Relaxed structures: WMo

Films of WMo with (010) faces were cut to different thicknesses. Each has the bulk's composition, and bare surfaces. Indices refer to the conventional cell of the ordered crystal (Cmmm). On the cubic axes of the simpler crystal in which Mo and W aren't told apart, (010) is of the type {110}. The in-plane lattice was held at the bulk's, and all atoms relaxed.

The (010) surface of WMo (Cmmm), 4.5 Å film, relaxed in PBE (Quantum ESPRESSO):
4
Lattice="4.4829 0 0 0 3.1734 0 0 0 15.246" pbc="T T F"
W 2.241 0 6.603
Mo 0 1.587 6.598
Mo 0 0 8.648
W 2.241 1.587 8.643

The (010) surface of WMo (Cmmm), 6.7 Å film, relaxed in PBE (Quantum ESPRESSO):
6
Lattice="4.4829 0 0 0 3.1734 0 0 0 17.492" pbc="T T F"
W 2.241 0 6.578
Mo 0 1.587 6.576
Mo 0 0 8.746
W 2.241 1.587 8.746
W 2.241 0 10.914
Mo 0 1.587 10.916

The (010) surface of WMo (Cmmm), 9.0 Å film, relaxed in PBE (Quantum ESPRESSO):
8
Lattice="4.4829 0 0 0 3.1734 0 0 0 19.738" pbc="T T F"
W 2.241 0 6.578
Mo 0 1.587 6.577
Mo 0 0 8.734
W 2.241 1.587 8.745
W 2.241 0 10.993
Mo 0 1.587 11.004
Mo 0 0 13.161
W 2.241 1.587 13.16

The (010) surface of WMo (Cmmm), 11.2 Å film, relaxed in PBE (Quantum ESPRESSO):
10
Lattice="4.4829 0 0 0 3.1734 0 0 0 21.984" pbc="T T F"
W 2.241 0 6.593
Mo 0 1.587 6.587
Mo 0 0 8.736
W 2.241 1.587 8.744
W 2.241 0 10.992
Mo 0 1.587 10.992
Mo 0 0 13.248
W 2.241 1.587 13.24
W 2.241 0 15.391
Mo 0 1.587 15.397
